Relaxed structures: SnSi7

The amount of Co in strained SnSi7 was varied, by putting it in place of one Si atom (site 4 of 7) in cells of 32 and 8 atoms. In each cell the atoms and the lattice normal to the strained plane relaxed.

SnSi7 (R3m), under +1% of biaxial strain in the (0001) plane, relaxed in PBE (VASP):
{"group": "R3m", "cell": {"a": 4.004, "c": 38.873}, "sites": [["Si", "3a", 0, 0, 0.1217], ["Si", "3a", 0, 0, 0.1823], ["Si", "3a", 0, 0, 0.375], ["Si", "3a", 0, 0, 0.436], ["Si", "3a", 0, 0, 0.6281], ["Si", "3a", 0, 0, 0.6892], ["Si", "3a", 0, 0, 0.9425], ["Sn", "3a", 0, 0, 0.8752]]}

Co substituting for Si (site 4 of 7) in SnSi7 (R3m), under +1% of biaxial strain in the (0001) plane, 3.57% Co, spin-polarized, relaxed in PBE (VASP):
{"group": "R3m", "cell": {"a": 8.008, "c": 38.501}, "sites": [["Co", "3a", 0, 0, 0.5613], ["Si", "3a", 0, 0, 0.0565], ["Si", "3a", 0, 0, 0.3102], ["Si", "3a", 0, 0, 0.3715], ["Si", "3a", 0, 0, 0.6189], ["Si", "3a", 0, 0, 0.8184], ["Si", "3a", 0, 0, 0.8793], ["Si", "9b", 0.0001, 0.5, 0.057], ["Si", "9b", 0.0011, 0.5006, 0.6249], ["Si", "9b", 0.0017, 0.5009, 0.3711], ["Si", "9b", 0.0036, 0.5018, 0.3092], ["Si", "9b", 0.1674, 0.3347, 0.8971], ["Si", "9b", 0.1685, 0.337, 0.1537], ["Si", "9b", 0.1733, 0.3467, 0.215], ["Sn", "3a", 0, 0, 0.1259], ["Sn", "9b", 0.0011, 0.5006, 0.1247]]}

Co substituting for Si (site 4 of 7) in SnSi7 (R3m), under +1% of biaxial strain in the (0001) plane, 14.3% Co, relaxed in PBE (VASP):
8
Lattice="2.0019 -3.4674 0 -4.0038 0 -0.3024 1.1008 -1.676 -11.4204" pbc="T T T"
Si 0.96 -4.048 -10.345
Si -1.102 -2.927 -9.645
Si 0.603 -1.943 -7.738
Co -1.448 -3.127 -7.356
Si 0.511 -4.307 -6.504
Sn -1.626 -3.23 -4.829
Si -1.898 -3.387 -2.199
Si 0.046 -2.265 -1.293
